Relaxed structures: LaPt

Films of LaPt with (100) faces were cut to different thicknesses. Each has the bulk's composition, and bare surfaces. The in-plane lattice was held at the bulk's, and all atoms relaxed.

LaPt (Cmcm), relaxed in r2SCAN (VASP):
{"group": "Cmcm", "cell": {"a": 3.989, "b": 11.178, "c": 4.535}, "sites": [["La", "4c", 0, 0.1352, 0.75], ["Pt", "4c", 0, 0.4081, 0.75]]}

The (100) surface of LaPt (Cmcm), 3.9 Å film, relaxed in r2SCAN (VASP):
8
Lattice="11.1797 0 0 0 4.5326 0 0 0 14.971" pbc="T T F"
La 3.664 1.133 6.231
La 7.516 3.399 6.231
Pt 0.934 1.133 7.37
Pt 10.246 3.399 7.37
Pt 6.524 1.133 7.601
Pt 4.656 3.399 7.601
La 9.254 1.133 8.74
La 1.926 3.399 8.74

The (100) surface of LaPt (Cmcm), 3.9 Å film, relaxed in PBEsol (VASP):
8
Lattice="10.9872 0 0 0 4.4926 0 0 0 14.971" pbc="T T F"
La 3.595 1.123 6.242
La 7.392 3.369 6.242
Pt 0.898 1.123 7.362
Pt 10.089 3.369 7.362
Pt 6.392 1.123 7.609
Pt 4.595 3.369 7.609
La 9.089 1.123 8.729
La 1.899 3.369 8.729

The (100) surface of LaPt (Cmcm), 5.9 Å film, relaxed in r2SCAN (VASP):
12
Lattice="11.1797 0 0 0 4.5326 0 0 0 16.9421" pbc="T T F"
Pt 1.057 1.133 6.576
La 3.882 1.133 6.625
La 7.298 3.399 6.625
Pt 10.123 3.399 6.576
Pt 6.627 1.133 8.471
La 9.741 1.133 8.471
La 1.439 3.399 8.471
Pt 4.553 3.399 8.471
La 3.882 1.133 10.318
La 7.298 3.399 10.318
Pt 1.057 1.133 10.366
Pt 10.123 3.399 10.366

The (100) surface of LaPt (Cmcm), 5.9 Å film, relaxed in PBEsol (VASP):
12
Lattice="10.9872 0 0 0 4.4926 0 0 0 16.9421" pbc="T T F"
Pt 1 1.123 6.606
La 3.811 1.123 6.636
La 7.176 3.369 6.636
Pt 9.987 3.369 6.606
Pt 6.488 1.123 8.471
La 9.565 1.123 8.471
La 1.423 3.369 8.471
Pt 4.499 3.369 8.471
Pt 1 1.123 10.336
La 3.811 1.123 10.306
La 7.176 3.369 10.306
Pt 9.987 3.369 10.336

The (100) surface of LaPt (Cmcm), 7.9 Å film, relaxed in r2SCAN (VASP):
16
Lattice="11.1797 0 0 0 4.5326 0 0 0 18.9131" pbc="T T F"
La 3.801 1.133 6.461
La 7.379 3.399 6.461
Pt 0.952 1.133 6.804
Pt 10.227 3.399 6.804
Pt 6.576 1.133 8.104
Pt 4.604 3.399 8.104
La 9.665 1.133 8.573
La 1.515 3.399 8.573
La 4.075 1.133 10.34
La 7.105 3.399 10.34
Pt 0.986 1.133 10.809
Pt 10.194 3.399 10.809
Pt 6.542 1.133 12.11
Pt 4.637 3.399 12.11
La 9.391 1.133 12.452
La 1.789 3.399 12.452

The (100) surface of LaPt (Cmcm), 7.9 Å film, relaxed in PBEsol (VASP):
16
Lattice="10.9872 0 0 0 4.4926 0 0 0 18.9131" pbc="T T F"
La 3.728 1.123 6.479
La 7.259 3.369 6.479
Pt 0.915 1.123 6.856
Pt 10.073 3.369 6.856
Pt 6.444 1.123 8.111
Pt 4.543 3.369 8.111
La 9.487 1.123 8.609
La 1.501 3.369 8.609
La 3.993 1.123 10.304
La 6.994 3.369 10.304
Pt 0.951 1.123 10.802
Pt 10.037 3.369 10.802
Pt 6.408 1.123 12.058
Pt 4.579 3.369 12.058
La 9.222 1.123 12.434
La 1.766 3.369 12.434
